Relaxed structures from a DFT study of interstitial Fe in AlN (P63mc)

They can include metastable forms and reference structures, such as a clean host or a free molecule. Learned potentials proposed many of the starting structures, and made any amorphous part.

A periodic cell (Al32FeN32, charge +2), relaxed in r2SCAN:
65
Lattice="7.7677 2.6908 -4.9791 -1.5535 8.0724 -4.9791 7.7677 2.6908 4.9791" pbc="T T T"
Fe 6.217 10.761 -9.203
N 4.688 9.888 -8.089
N 7.738 9.883 -8.089
Al 3.109 8.961 -7.452
Al 6.211 8.916 -7.406
N 7.769 6.396 -5.598
N 3.113 8.964 -5.555
N 9.302 8.979 -5.566
N 10.772 11.598 -5.598
N 4.708 6.263 -5.548
N 6.198 8.993 -5.534
Al 7.768 4.694 -5.067
Al 12.246 12.45 -5.069
Al 3.163 7.16 -4.975
Al 9.34 7.204 -4.97
Al 10.859 9.835 -4.969
Al 4.664 4.481 -4.935
Al 6.207 7.214 -4.943
Al 4.649 9.878 -4.937
Al 7.76 9.869 -4.945
N 1.558 4.494 -3.086
N 7.763 4.45 -3.11
N 10.875 4.486 -3.07
N 3.099 7.165 -3.086
N 9.33 7.151 -3.077
N 10.899 9.869 -3.076
N 13.98 9.863 -3.07
N 4.649 4.49 -3.05
N 6.219 7.18 -3.04
N 12.443 7.166 -3.041
N 4.656 9.857 -3.026
N 7.783 9.856 -3.034
Al 0.007 3.62 -2.512
Al 3.1 3.591 -2.468
Al 1.557 6.274 -2.483
Al 4.653 6.282 -2.468
Al 7.775 6.281 -2.471
Al 10.892 6.27 -2.47
Al 3.081 8.945 -2.513
Al 9.363 8.944 -2.518
Al 6.222 8.976 -2.47
Al 12.443 8.957 -2.469
Al 6.162 3.617 -2.421
Al 9.364 3.615 -2.427
N 3.1 3.585 -0.572
N 6.206 3.592 -0.55
N 9.292 3.588 -0.556
N 10.91 6.244 -0.569
N 4.658 6.284 -0.572
N 7.773 6.275 -0.574
N 9.435 8.902 -0.63
N 1.507 0.864 -0.518
N 14.039 6.244 -0.513
N 6.219 9.025 -0.517
Al 7.96 9.755 -0.089
Al 3.114 1.8 0.027
Al 4.652 4.488 0.033
Al 7.752 4.487 0.042
Al 10.837 4.47 0.036
Al 9.361 7.132 0.003
Al 6.21 7.166 0.028
N 10.873 4.476 1.94
N 7.771 4.492 1.952
Al 6.225 3.58 2.511
Al 9.318 3.576 2.508

A periodic cell (Al32FeN32, charge +2, atomic moments summing to 1.9 μB), relaxed in r2SCAN:
65
Lattice="7.7677 2.6908 -4.9791 -1.5535 8.0724 -4.9791 7.7677 2.6908 4.9791" pbc="T T T"
Fe 6.212 10.734 -9.094
N 4.644 9.868 -8.058
N 7.767 9.878 -8.066
Al 3.09 8.95 -7.442
Al 6.206 8.898 -7.39
N 7.77 6.378 -5.59
N 9.306 8.973 -5.56
N 10.773 11.6 -5.604
N 4.702 6.271 -5.55
N 3.114 8.962 -5.547
N 6.204 8.986 -5.525
Al 7.779 4.652 -5.112
Al 12.235 12.477 -5.082
Al 3.16 7.162 -4.973
Al 9.34 7.195 -4.971
Al 10.859 9.838 -4.968
Al 4.657 4.49 -4.948
Al 6.209 7.203 -4.939
Al 4.651 9.872 -4.937
Al 7.766 9.865 -4.944
N 7.765 4.414 -3.106
N 1.555 4.49 -3.085
N 4.647 4.497 -3.058
N 10.881 4.492 -3.077
N 9.324 7.142 -3.078
N 3.104 7.164 -3.084
N 12.434 7.174 -3.05
N 10.891 9.863 -3.077
N 13.98 9.859 -3.068
N 6.222 7.178 -3.034
N 4.658 9.858 -3.026
N 7.784 9.855 -3.032
Al 0.007 3.614 -2.508
Al 3.099 3.592 -2.475
Al 1.57 6.267 -2.477
Al 4.653 6.285 -2.467
Al 7.774 6.27 -2.476
Al 10.89 6.274 -2.473
Al 3.085 8.945 -2.519
Al 9.36 8.937 -2.52
Al 6.223 8.98 -2.47
Al 12.437 8.959 -2.47
Al 6.131 3.607 -2.405
Al 9.395 3.614 -2.409
N 1.555 0.894 -0.57
N 3.108 3.595 -0.58
N 4.662 6.294 -0.573
N 7.77 6.273 -0.58
N 10.902 6.25 -0.575
N 9.429 8.905 -0.63
N 6.202 3.593 -0.54
N 9.298 3.588 -0.546
N 14.008 6.262 -0.547
N 6.22 9.041 -0.495
Al 7.968 9.8 -0.115
Al 3.123 1.812 0.015
Al 4.649 4.5 0.032
Al 7.752 4.487 0.041
Al 10.843 4.478 0.034
Al 9.354 7.136 0.003
Al 6.213 7.17 0.031
N 7.769 4.491 1.947
N 10.878 4.484 1.925
Al 6.214 3.588 2.497
Al 9.33 3.587 2.488

A periodic cell (Al32FeN32, charge +2, atomic moments summing to 3.7 μB), relaxed in r2SCAN:
65
Lattice="7.7677 2.6908 -4.9791 -1.5535 8.0724 -4.9791 7.7677 2.6908 4.9791" pbc="T T T"
Fe 6.27 10.729 -8.958
N 4.656 9.86 -8.059
N 7.754 9.873 -8.045
Al 6.19 8.852 -7.352
Al 3.095 8.952 -7.446
N 4.694 6.267 -5.556
N 7.768 6.385 -5.602
N 3.109 8.963 -5.551
N 9.307 8.977 -5.561
N 10.783 11.607 -5.601
N 6.199 8.98 -5.506
Al 7.776 4.66 -5.115
Al 12.281 12.462 -5.115
Al 4.663 4.482 -4.953
Al 3.15 7.162 -4.975
Al 9.338 7.198 -4.971
Al 10.863 9.84 -4.97
Al 6.204 7.188 -4.937
Al 4.642 9.874 -4.936
Al 7.768 9.865 -4.94
N 1.558 4.494 -3.085
N 4.647 4.491 -3.062
N 7.77 4.49 -3.081
N 10.887 4.497 -3.076
N 3.1 7.166 -3.085
N 9.329 7.156 -3.079
N 12.436 7.169 -3.054
N 13.976 9.846 -3.077
N 10.894 9.866 -3.079
N 6.215 7.169 -3.05
N 4.654 9.859 -3.033
N 7.784 9.857 -3.032
Al 3.1 3.593 -2.472
Al 1.572 6.266 -2.475
Al 4.652 6.28 -2.472
Al 7.774 6.296 -2.467
Al 10.891 6.282 -2.474
Al 3.088 8.946 -2.517
Al 9.364 8.942 -2.523
Al 6.216 8.963 -2.496
Al 12.432 8.951 -2.474
Al 6.144 3.628 -2.404
Al 9.407 3.665 -2.373
N 1.536 0.893 -0.57
N 3.103 3.59 -0.578
N 4.655 6.279 -0.578
N 7.773 6.278 -0.572
N 10.901 6.253 -0.576
N 9.417 8.913 -0.63
N 6.209 8.985 -0.568
N 6.204 3.591 -0.542
N 9.304 3.594 -0.527
N 14.019 6.257 -0.55
Al 7.912 9.782 -0.187
Al 3.113 1.805 0.012
Al 4.645 4.493 0.031
Al 7.75 4.495 0.043
Al 10.858 4.485 0.043
Al 9.352 7.143 0.004
Al 6.206 7.162 0.012
N 7.769 4.492 1.945
N 10.882 4.485 1.93
Al 6.216 3.586 2.496
Al 9.327 3.589 2.483
Al 7.777 6.304 2.462

A periodic cell (Al32FeN32, charge +4, atomic moments summing to 1.9 μB), relaxed in r2SCAN:
65
Lattice="7.7677 2.6908 -4.9791 -1.5535 8.0724 -4.9791 7.7677 2.6908 4.9791" pbc="T T T"
Fe 6.242 10.75 -9.129
N 4.747 9.927 -8.129
N 7.66 9.93 -8.135
Al 6.19 8.87 -7.36
N 4.716 6.257 -5.551
N 7.763 6.423 -5.605
N 3.115 8.971 -5.57
N 9.282 8.992 -5.585
N 10.747 11.592 -5.604
N 6.189 8.999 -5.515
Al 7.777 4.718 -5.156
Al 12.231 12.433 -5.157
Al 3.172 7.16 -4.988
Al 9.338 7.215 -4.977
Al 10.849 9.832 -4.977
Al 4.655 4.488 -4.924
Al 6.199 7.211 -4.936
Al 4.639 9.884 -4.924
Al 7.757 9.872 -4.933
N 7.759 4.38 -3.15
N 1.547 4.506 -3.101
N 10.875 4.489 -3.078
N 9.332 7.145 -3.087
N 3.086 7.172 -3.101
N 10.907 9.873 -3.086
N 13.979 9.865 -3.078
N 4.642 4.496 -3.048
N 6.214 7.175 -3.036
N 12.447 7.165 -3.036
N 4.649 9.854 -3.007
N 7.789 9.854 -3.018
Al 0.007 3.635 -2.521
Al 3.089 3.604 -2.467
Al 1.58 6.264 -2.49
Al 4.638 6.287 -2.467
Al 7.776 6.309 -2.479
Al 10.896 6.277 -2.469
Al 3.07 8.94 -2.521
Al 9.379 8.937 -2.533
Al 6.221 8.975 -2.504
Al 12.441 8.953 -2.469
Al 10.853 11.638 -2.479
Al 6.123 3.64 -2.382
Al 9.397 3.659 -2.379
N 3.091 3.591 -0.576
N 10.921 6.242 -0.572
N 4.649 6.292 -0.576
N 7.771 6.271 -0.59
N 9.452 8.894 -0.644
N 1.484 0.856 -0.51
N 6.198 3.597 -0.532
N 9.282 3.595 -0.536
N 14.078 6.223 -0.492
N 6.215 9.051 -0.509
Al 7.971 9.75 -0.201
Al 3.127 1.819 0.026
Al 4.639 4.497 0.038
Al 10.837 4.481 0.044
Al 6.203 7.147 0.026
Al 9.367 7.128 -0.009
Al 7.741 4.495 0.055
N 10.876 4.486 1.944
N 7.773 4.502 1.972
Al 6.226 3.582 2.482
Al 9.32 3.58 2.475

A periodic cell (Al32FeN32, charge +4, atomic moments summing to 3.7 μB), relaxed in r2SCAN:
65
Lattice="7.7677 2.6908 -4.9791 -1.5535 8.0724 -4.9791 7.7677 2.6908 4.9791" pbc="T T T"
N 4.723 9.899 -8.104
N 7.634 9.941 -8.119
Al 6.184 8.838 -7.333
N 4.707 6.255 -5.555
N 7.765 6.412 -5.611
N 3.121 8.971 -5.567
N 9.284 8.992 -5.588
N 10.764 11.598 -5.607
N 6.195 8.988 -5.5
Al 7.804 4.694 -5.194
Al 12.284 12.417 -5.217
Al 3.16 7.16 -4.989
Al 9.335 7.211 -4.978
Al 10.854 9.837 -4.979
Al 4.655 4.486 -4.929
Al 6.2 7.189 -4.934
Al 4.64 9.876 -4.92
Al 7.763 9.871 -4.928
Fe 7.744 2.708 -3.985
N 7.769 4.445 -3.116
N 1.544 4.507 -3.1
N 4.632 4.501 -3.052
N 10.877 4.497 -3.082
N 3.083 7.175 -3.101
N 9.334 7.153 -3.087
N 10.905 9.872 -3.087
N 13.974 9.858 -3.084
N 6.211 7.162 -3.048
N 12.449 7.163 -3.035
N 4.65 9.853 -3.007
N 7.792 9.853 -3.018
Al 3.084 3.603 -2.465
Al 1.588 6.259 -2.491
Al 4.637 6.291 -2.468
Al 7.778 6.319 -2.474
Al 10.896 6.282 -2.471
Al 3.069 8.944 -2.524
Al 9.381 8.937 -2.53
Al 12.438 8.949 -2.472
Al 6.222 8.954 -2.52
Al 10.846 11.634 -2.476
Al 6.095 3.672 -2.351
Al 9.412 3.689 -2.355
N 1.518 0.87 -0.552
N 3.093 3.591 -0.575
N 10.918 6.249 -0.575
N 4.649 6.284 -0.577
N 7.776 6.268 -0.586
N 9.431 8.907 -0.636
N 6.221 8.989 -0.576
N 6.203 3.595 -0.519
N 9.296 3.595 -0.522
N 14.082 6.221 -0.48
Al 7.915 9.767 -0.277
Al 3.123 1.81 0.014
Al 4.632 4.499 0.042
Al 10.856 4.488 0.046
Al 6.208 7.148 0.009
Al 9.361 7.137 -0.009
Al 7.751 4.5 0.058
N 10.883 4.492 1.937
N 7.775 4.501 1.971
Al 6.23 3.58 2.473
Al 9.331 3.585 2.465
Al 7.772 6.324 2.452

A periodic cell (Al32FeN32, atomic moments summing to 2 μB), relaxed in r2SCAN:
65
Lattice="7.7677 2.6908 -4.9791 -1.5535 8.0724 -4.9791 7.7677 2.6908 4.9791" pbc="T T T"
Fe 6.216 10.763 -8.721
N 4.547 9.807 -8.073
N 7.883 9.8 -8.075
Al 6.213 8.943 -7.406
N 4.675 6.277 -5.564
N 7.77 6.337 -5.607
N 9.329 8.965 -5.557
N 10.826 11.629 -5.608
N 3.098 8.96 -5.547
N 6.208 8.972 -5.534
Al 4.66 4.485 -4.965
Al 7.764 4.582 -5.049
Al 3.126 7.165 -4.975
Al 6.213 7.181 -4.964
Al 9.328 7.181 -4.976
Al 4.649 9.868 -4.968
Al 7.772 9.864 -4.972
Al 10.874 9.858 -4.976
Al 12.343 12.512 -5.05
N 1.577 4.468 -3.083
N 4.657 4.487 -3.064
N 10.872 4.491 -3.073
N 7.762 4.614 -3.094
N 3.134 7.164 -3.084
N 6.214 7.194 -3.074
N 9.329 7.183 -3.083
N 12.418 7.182 -3.073
N 4.649 9.871 -3.069
N 7.77 9.865 -3.07
N 10.874 9.857 -3.083
N 13.975 9.867 -3.072
Al 3.116 3.574 -2.482
Al 1.601 6.252 -2.478
Al 4.677 6.279 -2.482
Al 7.771 6.324 -2.47
Al 10.874 6.279 -2.483
Al 3.092 8.954 -2.516
Al 6.209 8.977 -2.497
Al 9.336 8.962 -2.513
Al 12.428 8.97 -2.483
Al 10.837 11.636 -2.471
Al 6.188 3.603 -2.427
Al 9.344 3.603 -2.428
N 1.562 0.904 -0.601
N 3.108 3.585 -0.583
N 6.202 3.595 -0.553
N 9.316 3.592 -0.555
N 4.663 6.279 -0.583
N 7.772 6.291 -0.567
N 10.884 6.267 -0.585
N 13.967 6.287 -0.6
N 9.375 8.939 -0.627
N 6.213 8.959 -0.601
Al 7.853 9.818 -0.07
Al 3.1 1.794 0.013
Al 4.647 4.493 0.016
Al 7.76 4.494 0.011
Al 10.87 4.483 0.014
Al 6.21 7.181 0.013
Al 9.34 7.165 0.005
N 7.759 4.493 1.911
N 10.859 4.478 1.905
Al 6.202 3.595 2.482
Al 9.313 3.589 2.482
Al 7.773 6.299 2.463

A periodic cell (Al32FeN32, charge -2), relaxed in r2SCAN:
65
Lattice="7.7677 2.6908 -4.9791 -1.5535 8.0724 -4.9791 7.7677 2.6908 4.9791" pbc="T T T"
Fe 6.233 10.74 -8.302
N 4.522 9.815 -7.958
N 7.92 9.799 -7.947
Al 6.226 8.832 -7.413
N 7.773 6.218 -5.569
N 4.631 6.29 -5.578
N 10.929 11.687 -5.569
N 6.225 8.915 -5.53
N 9.368 8.943 -5.546
N 3.088 8.954 -5.549
Al 6.224 7.117 -4.979
Al 9.307 7.149 -4.973
Al 3.072 7.176 -4.964
Al 4.656 9.854 -5.034
Al 7.793 9.853 -5.035
Al 10.891 9.893 -4.973
Al 7.765 4.332 -4.939
Al -0.125 7.244 -4.939
Al 12.559 12.632 -4.942
N 1.567 4.452 -3.071
N 4.612 4.515 -3.102
N 10.934 4.528 -3.092
N 3.147 7.182 -3.072
N 6.212 7.174 -3.111
N 9.319 7.209 -3.077
N 12.387 7.2 -3.104
N 13.977 9.79 -3.092
N 4.663 9.877 -3.142
N 7.769 9.866 -3.139
N 10.845 9.854 -3.076
N 7.76 4.627 -2.981
Al 6.212 8.971 -2.575
Al 3.107 3.565 -2.495
Al 1.619 6.245 -2.461
Al 4.682 6.293 -2.495
Al 7.766 6.331 -2.467
Al 10.861 6.304 -2.491
Al 3.147 8.983 -2.488
Al 9.29 8.988 -2.476
Al 12.4 8.969 -2.491
Al 10.826 11.638 -2.466
Al 6.116 3.647 -2.434
Al 9.441 3.647 -2.429
N 1.62 0.936 -0.725
N 13.899 6.325 -0.724
N 6.212 8.889 -0.733
N 3.108 3.59 -0.598
N 4.66 6.277 -0.598
N 7.772 6.302 -0.571
N 10.85 6.299 -0.597
N 9.274 8.997 -0.574
N 6.182 3.609 -0.548
N 9.372 3.607 -0.548
Al 3.099 1.792 -0.017
Al 4.631 4.501 0.007
Al 7.777 4.496 -0.049
Al 10.929 4.506 0.003
Al 6.212 7.184 -0.019
Al 9.304 7.205 0.015
Al 12.417 7.182 -0.032
N 7.76 4.476 1.842
N 10.87 4.488 1.871
Al 6.191 3.6 2.409
Al 9.317 3.588 2.41
Al 7.778 6.236 2.493

A periodic cell (Al32FeN32, charge -2, atomic moments summing to 1.5 μB), relaxed in r2SCAN:
65
Lattice="7.7677 2.6908 -4.9791 -1.5535 8.0724 -4.9791 7.7677 2.6908 4.9791" pbc="T T T"
Fe 6.303 10.711 -8.381
N 7.93 9.779 -7.995
N 4.547 9.787 -7.949
Al 3.061 8.946 -7.435
Al 6.199 8.865 -7.346
N 7.767 6.211 -5.57
N 4.622 6.301 -5.574
N 10.933 11.695 -5.57
N 6.228 8.907 -5.486
N 9.365 8.944 -5.54
N 3.083 8.958 -5.537
Al 7.724 4.297 -4.97
Al 6.223 7.101 -4.968
Al 9.301 7.141 -4.975
Al 3.068 7.181 -4.961
Al 4.653 9.856 -5.025
Al 7.793 9.852 -5.011
Al 10.896 9.901 -4.974
Al 12.57 12.689 -4.97
N 1.569 4.453 -3.066
N 4.645 4.494 -3.094
N 10.909 4.515 -3.071
N 3.144 7.179 -3.066
N 6.212 7.158 -3.106
N 9.314 7.2 -3.08
N 12.368 7.211 -3.128
N 13.973 9.823 -3.071
N 4.657 9.877 -3.14
N 7.77 9.865 -3.12
N 10.85 9.861 -3.08
N 7.781 4.622 -2.971
Al 6.204 8.96 -2.577
Al 3.116 3.567 -2.491
Al 1.624 6.239 -2.456
Al 4.684 6.282 -2.491
Al 7.766 6.33 -2.456
Al 10.859 6.303 -2.49
Al 3.142 8.985 -2.484
Al 9.302 8.98 -2.49
Al 12.399 8.972 -2.49
Al 6.178 3.609 -2.442
Al 9.406 3.652 -2.367
N 13.838 6.362 -0.781
N 1.635 0.958 -0.738
N 6.202 8.868 -0.739
N 3.106 3.59 -0.598
N 6.182 3.607 -0.553
N 4.658 6.279 -0.598
N 7.765 6.305 -0.559
N 10.836 6.302 -0.595
N 9.289 8.988 -0.595
N 9.382 3.607 -0.506
Al 3.095 1.798 -0.004
Al 4.626 4.505 -0.009
Al 7.774 4.497 -0.045
Al 10.944 4.515 0.011
Al 6.205 7.185 -0.005
Al 9.297 7.207 0.018
Al 12.396 7.194 -0.032
Al 7.667 9.925 -0.047
N 7.756 4.483 1.839
N 10.888 4.496 1.873
Al 6.172 3.613 2.379
Al 9.324 3.602 2.403
Al 7.772 6.241 2.495

A periodic cell (Al32FeN32, charge -4), relaxed in r2SCAN:
65
Lattice="7.7677 2.6908 -4.9791 -1.5535 8.0724 -4.9791 7.7677 2.6908 4.9791" pbc="T T T"
Fe 6.269 10.749 -8.423
Al 6.234 8.844 -7.292
Al 3.056 8.958 -7.328
N 4.633 9.821 -7.285
N 7.84 9.832 -7.236
N 7.783 6.16 -5.552
N 4.605 6.266 -5.54
N 2.959 8.895 -5.453
N 10.992 11.708 -5.545
N 6.223 8.815 -5.361
N 9.501 8.866 -5.445
Al 7.767 4.197 -5.158
Al 4.599 9.832 -5.21
Al 7.843 9.823 -5.21
Al 12.682 12.707 -5.147
Al 6.227 7.034 -4.96
Al 9.306 7.1 -4.92
Al 3.042 7.154 -4.915
Al 10.933 9.917 -4.919
N 7.819 9.834 -3.256
N 4.633 9.857 -3.257
N 4.626 4.506 -3.054
N 6.224 7.051 -3.118
N 12.312 7.247 -3.118
N 1.564 4.485 -3.022
N 10.926 4.532 -3.014
N 3.116 7.171 -3.021
N 9.294 7.169 -3.026
N 13.965 9.808 -3.022
N 10.865 9.896 -3.026
Al 6.217 8.942 -2.845
Al 3.178 9.006 -2.497
Al 9.28 8.994 -2.491
Al 3.109 3.569 -2.448
Al 4.678 6.288 -2.449
Al 10.863 6.31 -2.449
Al 12.396 8.971 -2.45
Al 6.143 3.632 -2.349
Al 9.449 3.642 -2.303
N 7.797 4.533 -2.284
Al 1.625 6.241 -2.34
Al 7.755 6.33 -2.348
N 1.618 0.948 -1.019
N 13.853 6.351 -0.961
N 6.199 8.885 -1.008
N 3.081 3.543 -0.561
N 4.686 6.321 -0.562
N 10.859 6.336 -0.56
N 9.251 9.011 -0.558
N 7.761 6.447 -0.473
N 6.102 3.651 -0.417
N 9.465 3.657 -0.369
Al 7.767 4.555 -0.23
Al 7.54 9.999 -0.202
Al 2.969 1.716 0.022
Al 4.575 4.532 0.021
Al 11.01 4.549 0.022
Al 12.471 7.153 -0.019
Al 6.212 7.326 0.018
Al 9.309 7.246 0.065
N 7.758 4.518 1.722
N 10.989 4.542 1.862
Al 9.347 3.6 2.121
Al 6.177 3.609 2.175
Al 7.771 6.207 2.477

A periodic cell (Al32FeN32, charge -4, atomic moments summing to 1.5 μB), relaxed in r2SCAN:
65
Lattice="7.7677 2.6908 -4.9791 -1.5535 8.0724 -4.9791 7.7677 2.6908 4.9791" pbc="T T T"
Fe 6.262 10.503 -8.419
Al 3.093 8.95 -7.384
Al 6.223 8.726 -7.272
N 4.642 9.877 -7.29
N 7.839 9.805 -7.241
N 10.86 11.728 -5.682
N 4.598 6.249 -5.55
N 7.824 6.184 -5.526
N 2.994 8.91 -5.496
N 9.53 8.915 -5.448
N 6.219 8.827 -5.336
Al 7.851 9.871 -5.254
Al 4.617 9.882 -5.237
Al 12.66 12.481 -5.163
Al 7.79 4.231 -4.96
Al 6.23 7.019 -4.987
Al 3.038 7.155 -4.962
Al 9.341 7.144 -4.937
Al 11.031 9.987 -4.92
N 4.596 9.908 -3.279
N 7.839 9.907 -3.301
N 6.199 7.067 -3.161
N 1.568 4.474 -3.05
N 4.644 4.483 -3.094
N 10.852 4.526 -3.108
N 3.111 7.16 -3.078
N 12.344 7.19 -3.104
N 7.736 4.551 -2.956
N 9.287 7.178 -3.046
Al 6.217 8.967 -2.958
N 10.872 9.872 -3.017
N 14.001 9.692 -2.946
Al 3.119 9 -2.583
Al 3.123 3.57 -2.486
Al 4.675 6.288 -2.483
Al 10.835 6.297 -2.478
Al 12.395 8.934 -2.451
Al 9.275 8.999 -2.533
Al 0.041 3.503 -2.426
Al 9.381 3.627 -2.403
Al 7.721 6.316 -2.425
Al 6.161 3.671 -2.346
Al 1.641 6.241 -2.343
N 6.269 8.92 -1.15
N 1.621 1.004 -0.891
N 13.895 6.324 -0.772
N 3.132 3.577 -0.594
N 4.699 6.293 -0.617
N 10.829 6.342 -0.59
N 9.248 9.01 -0.602
N 6.192 3.73 -0.482
N 9.329 3.749 -0.514
N 7.71 6.399 -0.534
Al 7.548 9.973 -0.253
Al 3.046 1.775 -0.032
Al 10.928 4.547 -0.037
Al 4.627 4.554 0.013
Al 7.748 4.606 -0.007
Al 12.429 7.149 -0.027
Al 9.261 7.245 0.021
Al 6.117 7.445 0.062
N 7.769 4.483 1.844
N 10.965 4.516 1.827
Al 9.36 3.6 2.268
Al 6.184 3.591 2.357

A periodic cell (Al32FeN32, charge -3, atomic moments summing to 0.9 μB), relaxed in r2SCAN:
65
Lattice="7.7677 2.6908 -4.9791 -1.5535 8.0724 -4.9791 7.7677 2.6908 4.9791" pbc="T T T"
Fe 6.255 10.754 -8.359
N 4.62 9.82 -7.462
Al 3.056 8.95 -7.36
N 7.846 9.823 -7.396
Al 6.231 8.827 -7.303
N 7.78 6.157 -5.536
N 4.608 6.28 -5.549
N 3.007 8.912 -5.482
N 9.463 8.888 -5.466
N 10.99 11.713 -5.532
N 6.226 8.842 -5.41
Al 4.62 9.833 -5.156
Al 7.833 9.829 -5.168
Al 7.767 4.206 -5.099
Al 12.67 12.702 -5.088
Al 6.224 7.055 -4.958
Al 9.308 7.114 -4.928
Al 3.046 7.165 -4.921
Al 10.922 9.91 -4.928
N 7.8 9.847 -3.217
N 4.645 9.861 -3.218
N 4.623 4.508 -3.075
N 6.219 7.086 -3.113
N 12.335 7.232 -3.114
N 1.561 4.475 -3.028
N 10.927 4.528 -3.045
N 3.121 7.177 -3.028
N 9.302 7.185 -3.034
N 13.97 9.807 -3.047
N 10.857 9.88 -3.034
Al 6.216 8.948 -2.752
Al 3.106 3.572 -2.462
N 7.789 4.546 -2.451
Al 4.676 6.289 -2.463
Al 10.862 6.309 -2.46
Al 3.173 9 -2.484
Al 9.277 8.996 -2.473
Al 12.396 8.97 -2.46
Al 6.118 3.644 -2.351
Al 1.628 6.237 -2.364
Al 7.761 6.336 -2.377
Al 9.46 3.649 -2.321
N 1.639 0.959 -0.929
N 13.857 6.35 -0.899
N 6.202 8.867 -0.919
N 3.094 3.565 -0.572
N 4.675 6.3 -0.573
N 10.849 6.327 -0.57
N 6.13 3.633 -0.453
N 7.769 6.4 -0.499
N 9.235 9.022 -0.533
N 9.444 3.64 -0.426
Al 7.777 4.538 -0.187
Al 7.538 10.003 -0.135
Al 3.034 1.756 0.002
Al 4.596 4.522 0.021
Al 10.988 4.539 0.021
Al 12.445 7.169 -0.03
Al 6.21 7.257 0.003
Al 9.303 7.237 0.059
N 7.763 4.504 1.756
N 10.956 4.529 1.865
Al 6.183 3.607 2.242
Al 9.342 3.599 2.218
Al 7.774 6.21 2.49

A periodic cell (Al32FeN32, charge -1, atomic moments summing to 1 μB), relaxed in r2SCAN:
65
Lattice="7.7677 2.6908 -4.9791 -1.5535 8.0724 -4.9791 7.7677 2.6908 4.9791" pbc="T T T"
Fe 6.334 10.692 -8.428
N 7.935 9.775 -8.072
N 4.54 9.823 -8.027
Al 6.188 8.863 -7.36
N 7.764 6.249 -5.58
N 4.646 6.293 -5.572
N 3.09 8.964 -5.552
N 9.343 8.957 -5.554
N 10.899 11.679 -5.581
N 6.216 8.931 -5.501
Al 7.717 4.411 -4.99
Al 6.219 7.132 -4.957
Al 3.099 7.179 -4.971
Al 9.308 7.156 -4.982
Al 4.649 9.863 -4.994
Al 7.78 9.859 -4.989
Al 10.886 9.889 -4.982
Al 12.467 12.638 -4.99
N 1.57 4.453 -3.076
N 4.643 4.495 -3.086
N 10.905 4.515 -3.075
N 3.144 7.177 -3.076
N 6.211 7.184 -3.081
N 9.32 7.189 -3.089
N 12.386 7.2 -3.112
N 13.971 9.826 -3.075
N 4.655 9.879 -3.108
N 7.77 9.866 -3.093
N 10.863 9.862 -3.089
N 7.747 4.609 -3.047
Al 3.113 3.569 -2.488
Al 1.622 6.24 -2.474
Al 4.681 6.284 -2.488
Al 7.766 6.322 -2.473
Al 10.867 6.299 -2.489
Al 3.126 8.976 -2.494
Al 6.204 8.976 -2.53
Al 9.32 8.97 -2.51
Al 12.407 8.967 -2.49
Al 10.835 11.641 -2.473
Al 6.173 3.612 -2.447
Al 9.402 3.661 -2.382
N 1.581 0.919 -0.659
N 13.881 6.337 -0.715
N 6.209 8.935 -0.659
N 3.103 3.586 -0.594
N 6.192 3.601 -0.561
N 4.66 6.283 -0.594
N 7.764 6.296 -0.572
N 10.855 6.285 -0.593
N 9.341 8.958 -0.621
N 9.356 3.606 -0.522
Al 7.782 9.859 -0.066
Al 3.092 1.794 0
Al 4.635 4.5 -0.005
Al 7.765 4.497 -0.015
Al 10.915 4.503 0.021
Al 6.207 7.19 0
Al 9.315 7.181 0.008
Al 12.402 7.191 -0.017
N 7.754 4.484 1.871
N 10.865 4.484 1.898
Al 6.178 3.609 2.419
Al 9.31 3.594 2.449
Al 7.772 6.26 2.486

A periodic cell (Al32FeN32, charge +1, atomic moments summing to 2.9 μB), relaxed in r2SCAN:
65
Lattice="7.7677 2.6908 -4.9791 -1.5535 8.0724 -4.9791 7.7677 2.6908 4.9791" pbc="T T T"
Fe 6.219 10.76 -8.935
N 4.617 9.844 -8.03
N 7.814 9.839 -8.03
Al 6.214 8.894 -7.398
Al 3.088 8.95 -7.439
N 4.686 6.274 -5.557
N 7.771 6.357 -5.596
N 9.322 8.967 -5.551
N 10.807 11.616 -5.596
N 3.107 8.96 -5.543
N 6.208 8.976 -5.53
Al 7.769 4.624 -5.074
Al 12.308 12.485 -5.074
Al 4.657 4.485 -4.962
Al 3.142 7.165 -4.969
Al 6.21 7.189 -4.95
Al 9.336 7.188 -4.967
Al 10.87 9.846 -4.968
Al 4.652 9.868 -4.955
Al 7.772 9.863 -4.959
N 1.566 4.481 -3.078
N 4.644 4.493 -3.066
N 7.764 4.533 -3.05
N 10.886 4.494 -3.075
N 3.115 7.165 -3.078
N 6.217 7.177 -3.06
N 9.329 7.166 -3.075
N 12.425 7.176 -3.061
N 4.656 9.864 -3.051
N 7.779 9.859 -3.053
N 10.886 9.863 -3.075
N 13.978 9.851 -3.075
Al 3.105 3.583 -2.474
Al 1.583 6.26 -2.467
Al 4.663 6.281 -2.474
Al 7.774 6.303 -2.46
Al 10.883 6.278 -2.476
Al 3.095 8.951 -2.513
Al 6.217 8.968 -2.491
Al 9.349 8.952 -2.512
Al 12.432 8.96 -2.476
Al 6.148 3.625 -2.416
Al 9.385 3.624 -2.419
N 1.557 0.894 -0.581
N 3.106 3.587 -0.578
N 9.312 3.588 -0.551
N 4.66 6.277 -0.578
N 7.774 6.282 -0.564
N 10.89 6.257 -0.578
N 13.984 6.276 -0.577
N 9.4 8.923 -0.619
N 6.217 8.966 -0.581
N 6.204 3.592 -0.547
Al 7.896 9.791 -0.097
Al 3.111 1.799 0.012
Al 4.648 4.491 0.026
Al 7.761 4.489 0.025
Al 10.86 4.48 0.029
Al 9.347 7.149 0.01
Al 6.211 7.168 0.012
N 7.767 4.488 1.929
N 10.874 4.48 1.919
Al 6.209 3.59 2.49
Al 9.323 3.584 2.488
Al 7.776 6.296 2.466
